Relaxed structures: In2AlBN4

In In2AlBN4, every In atom was replaced by Sc or Ga. Each began in the structure of In2AlBN4, and the atoms and the lattice relaxed within its symmetry.

In2AlBN4 (Pm), unstable to distortion according to a learned potential, relaxed in r2SCAN (VASP):
{"group": "Pm", "cell": {"a": 4.44, "b": 3.155, "c": 6.495, "beta": 90.04}, "sites": [["Al", "1a", 0.0044, 0, 0.5261], ["B", "1b", 0.532, 0.5, 0.7409], ["In", "1a", 0.0089, 0, 0.9684], ["In", "1b", 0.5044, 0.5, 0.2654], ["N", "1a", 0.1833, 0, 0.2706], ["N", "1a", 0.3219, 0, 0.7201], ["N", "1b", 0.6853, 0.5, 0.9529], ["N", "1b", 0.7597, 0.5, 0.5556]]}

In2AlBN4 (Pm), unstable to distortion according to a learned potential, relaxed in PBEsol (VASP):
{"group": "Pm", "cell": {"a": 4.444, "b": 3.135, "c": 6.48, "beta": 90.09}, "sites": [["Al", "1a", 0.0042, 0, 0.5262], ["B", "1b", 0.5288, 0.5, 0.7409], ["In", "1a", 0.0092, 0, 0.9684], ["In", "1b", 0.5062, 0.5, 0.2647], ["N", "1a", 0.1842, 0, 0.2699], ["N", "1a", 0.3246, 0, 0.7209], ["N", "1b", 0.6856, 0.5, 0.9527], ["N", "1b", 0.7573, 0.5, 0.5562]]}

Sc2AlBN4 (Pm), unstable to distortion according to a learned potential, relaxed in r2SCAN (VASP):
{"group": "Pm", "cell": {"a": 3.456, "b": 3.151, "c": 7.369, "beta": 90.23}, "sites": [["Al", "1a", 0.0063, 0, 0.4729], ["B", "1b", 0.5202, 0.5, 0.2646], ["N", "1a", 0.1317, 0, 0.7288], ["N", "1a", 0.3124, 0, 0.276], ["N", "1b", 0.6369, 0.5, 0.0409], ["N", "1b", 0.7259, 0.5, 0.4504], ["Sc", "1a", 0.0801, 0, 0.0285], ["Sc", "1b", 0.5865, 0.5, 0.738]]}

Ga2AlBN4 (Pm), relaxed in r2SCAN (VASP):
{"group": "Pm", "cell": {"a": 4.27, "b": 3.001, "c": 6.033, "beta": 90.08}, "sites": [["Al", "1a", 0.0003, 0, 0.5185], ["B", "1b", 0.5201, 0.5, 0.7476], ["Ga", "1a", 0.0021, 0, 0.9805], ["Ga", "1b", 0.4964, 0.5, 0.2528], ["N", "1a", 0.2197, 0, 0.2562], ["N", "1a", 0.306, 0, 0.7426], ["N", "1b", 0.7184, 0.5, 0.967], ["N", "1b", 0.737, 0.5, 0.5347]]}

Ga2AlBN4 (Pm), held on the lattice of In2AlBN4, relaxed in r2SCAN (VASP):
{"group": "Pm", "cell": {"a": 4.44, "b": 3.155, "c": 6.495, "beta": 90.04}, "sites": [["Al", "1a", 0.0013, 0, 0.5209], ["B", "1b", 0.5296, 0.5, 0.7477], ["Ga", "1a", 0.0026, 0, 0.9783], ["Ga", "1b", 0.4867, 0.5, 0.2509], ["N", "1a", 0.2176, 0, 0.2567], ["N", "1a", 0.3017, 0, 0.7432], ["N", "1b", 0.7211, 0.5, 0.9631], ["N", "1b", 0.7395, 0.5, 0.5393]]}

Ga2AlBN4 (Pm), held on the lattice of In2AlBN4, relaxed in PBEsol (VASP):
{"group": "Pm", "cell": {"a": 4.444, "b": 3.135, "c": 6.48, "beta": 90.09}, "sites": [["Al", "1a", 0.0014, 0, 0.521], ["B", "1b", 0.5274, 0.5, 0.748], ["Ga", "1a", 0.0025, 0, 0.9781], ["Ga", "1b", 0.4876, 0.5, 0.2508], ["N", "1a", 0.2179, 0, 0.2557], ["N", "1a", 0.3051, 0, 0.744], ["N", "1b", 0.7211, 0.5, 0.9625], ["N", "1b", 0.737, 0.5, 0.54]]}
